Relaxed structures: La2FeO4

In La2FeO4, every Fe atom was replaced by Mn, Co or Pt. Each began in the structure of La2FeO4, and the atoms and the lattice relaxed within its symmetry.

La2FeO4 (I4/mmm), spin-polarized, unstable to distortion according to a learned potential, relaxed in r2SCAN (VASP):
{"group": "I4/mmm", "cell": {"a": 3.849, "c": 12.888}, "sites": [["Fe", "2a", 0, 0, 0], ["La", "4e", 0, 0, 0.3604], ["O", "4c", 0, 0.5, 0], ["O", "4e", 0, 0, 0.1809]]}

La2MnO4 (I4/mmm), spin-polarized, unstable to distortion according to a learned potential, relaxed in r2SCAN (VASP):
{"group": "I4/mmm", "cell": {"a": 3.911, "c": 12.829}, "sites": [["La", "4e", 0, 0, 0.3582], ["Mn", "2a", 0, 0, 0], ["O", "4c", 0, 0.5, 0], ["O", "4e", 0, 0, 0.1801]]}

La2CoO4 (I4/mmm), spin-polarized, unstable to distortion according to a learned potential, relaxed in r2SCAN (VASP):
{"group": "I4/mmm", "cell": {"a": 3.839, "c": 12.795}, "sites": [["Co", "2a", 0, 0, 0], ["La", "4e", 0, 0, 0.3623], ["O", "4c", 0, 0.5, 0], ["O", "4e", 0, 0, 0.1809]]}

La2PtO4 (I4/mmm), unstable to distortion according to a learned potential, relaxed in r2SCAN (VASP):
{"group": "I4/mmm", "cell": {"a": 3.928, "c": 13.763}, "sites": [["La", "4e", 0, 0, 0.3574], ["O", "4c", 0, 0.5, 0], ["O", "4e", 0, 0, 0.1994], ["Pt", "2a", 0, 0, 0]]}
